Trigonal GaB4N2P3 from first principles

The starting structure is that of BP (F-43m), with 1/5 of the B replaced by Ga and 2/5 of the P replaced by N in one ordered arrangement.

How was it computed?
The geometry is from r2SCAN+rVV10 (VASP, 520 eV cutoff) under symmetry constraints.

Computing times, on virtual CPUs of a shared Intel Xeon server
Method | k-points | One run
r2SCAN+rVV10 (VASP) | 13×13×13 | 3.4 min on 16 CPUs
HSE06 (VASP) | 12×12×12 | 5.6 h on 16 CPUs
One run is the wall time to compute the 10-atom cell from scratch, at fixed geometry with those k-points, plus any analysis of its bands, orbitals and charges, which differs between methods. HSE06 (VASP) takes its exact exchange from every second k-point along each axis.

A machine-learned potential finds that this structure, once disturbed, distorts and gains at least 19 meV per atom. The formation energy's elemental references include orthorhombic P. The density of states is a broadened average over interpolated bands, and can be 20% or more from the value at the Fermi level itself.

What does the calculation predict?
Property | r2SCAN+rVV10
Formation energy (eV/atom) | −0.249
Volume per atom (Å³) | 10.82
Density of states at E_F (states/eV per atom) | 0.12

It has no band gap in r2SCAN+rVV10. It has none in HSE06 either.

Where are the atoms?
The crystal is trigonal (R3m). Its primitive cell in extended XYZ format, in Å:
10
Lattice="1.4309 2.4783 0 -1.4309 2.4783 0 0 -1.6522 15.2562" pbc="T T T"
B 0 0 0.117
B 0 1.652 12.629
B 0 0 9.915
B 0 1.652 2.172
N 0 3.304 2.633
N 0 1.652 0.599
P 0 3.304 13.401
P 0 1.652 10.706
P 0 0 8.003
Ga 0 3.304 4.666